Relaxed structures: Al5InP6

Films of Al5InP6 with (010) faces were cut to different thicknesses. Each has the bulk's composition, and bare surfaces. Indices refer to the conventional cell of the ordered crystal (Cm). On the cubic axes of the simpler crystal in which Al and In aren't told apart, (010) is of the type {110}. The in-plane lattice was held at the bulk's, and all atoms relaxed.

The (010) surface of Al5InP6 (Cm), 5.9 Å film, relaxed in PBEsol (GPAW):
12
Lattice="6.7813 0.0001 0 -2.258 6.3942 0 0 0 17.1373" pbc="T T F"
P 3.451 2.356 6.277
P -1.125 5.593 6.463
Al 3.218 0.139 6.963
Al 5.463 3.314 6.963
P 0.049 2.246 8.569
In 2.454 3.061 8.569
P 2.422 5.601 8.569
Al -2.057 6.252 8.569
Al 3.218 0.139 10.175
Al 5.463 3.314 10.175
P -1.125 5.593 10.674
P 3.451 2.356 10.861

The (010) surface of Al5InP6 (Cm), 11.7 Å film, relaxed in PBEsol (GPAW):
24
Lattice="6.7813 0.0001 0 -2.258 6.3942 0 0 0 23.0079" pbc="T T F"
P 3.409 2.39 6.242
P -1.163 5.619 6.474
Al 3.145 0.211 7.026
Al 5.37 3.362 7.045
In 2.34 3.138 8.443
Al -2.164 6.331 8.495
P -0.033 2.303 8.611
P 2.348 5.652 8.576
P -1.055 5.549 10.485
P 3.498 2.314 10.58
Al -1.058 3.152 10.595
Al 1.203 6.337 10.552
P 2.369 5.512 12.428
Al -2.187 6.349 12.413
P 0.074 2.352 12.523
Al 2.332 3.14 12.456
P 3.477 2.455 14.432
P -1.162 5.5 14.397
Al -1.035 3.134 14.513
In 1.211 6.335 14.565
Al 6.499 0.165 15.963
Al 2.016 3.408 15.982
P -0.034 2.422 16.534
P 2.28 5.587 16.765

The (010) surface of Al5InP6 (Cm), 17.6 Å film, relaxed in PBEsol (GPAW):
36
Lattice="6.7813 0.0001 0 -2.258 6.3942 0 0 0 28.8786" pbc="T T F"
P 3.384 2.411 6.239
P -1.189 5.637 6.481
Al 3.122 0.229 7.013
Al 5.348 3.378 7.043
In 2.319 3.153 8.446
Al -2.184 6.346 8.507
P -0.054 2.319 8.61
P 2.326 5.669 8.556
P -1.081 5.567 10.505
Al 1.175 6.356 10.522
P 3.474 2.332 10.586
Al -1.082 3.169 10.59
P 2.358 5.518 12.374
Al -2.21 6.361 12.448
P 0.063 2.361 12.509
Al 2.312 3.157 12.471
P 3.437 2.479 14.439
Al -1.084 3.17 14.439
P -1.206 5.535 14.439
In 1.175 6.358 14.439
P 0.063 2.361 16.37
Al 2.312 3.157 16.408
Al -2.21 6.361 16.431
P 2.358 5.518 16.505
P 3.474 2.332 18.293
Al -1.082 3.169 18.289
P -1.081 5.567 18.374
Al 1.175 6.356 18.357
P -0.054 2.319 20.269
P 2.326 5.669 20.323
In 2.319 3.153 20.432
Al -2.184 6.346 20.372
Al 5.348 3.378 21.835
Al 3.122 0.229 21.866
P -1.189 5.637 22.397
P 3.384 2.411 22.639
